Relaxed structures: YSc2InN4

Biaxial strain was applied to YSc2InN4 in the (001) plane. Positive strain is tensile. The atoms and the rest of the lattice relaxed, so that the only stress is the imposed one.

YSc2InN4 (I-4m2), -2% biaxial strain in the (001) plane, relaxed in PBE (VASP):
{"group": "I-4m2", "cell": {"a": 4.585, "c": 9.476}, "sites": [["In", "2d", 0, 0.5, 0.75], ["N", "4e", 0, 0, 0.2584], ["N", "4f", 0, 0.5, 0.0142], ["Sc", "2b", 0, 0, 0.5], ["Sc", "2c", 0, 0.5, 0.25], ["Y", "2a", 0, 0, 0]]}
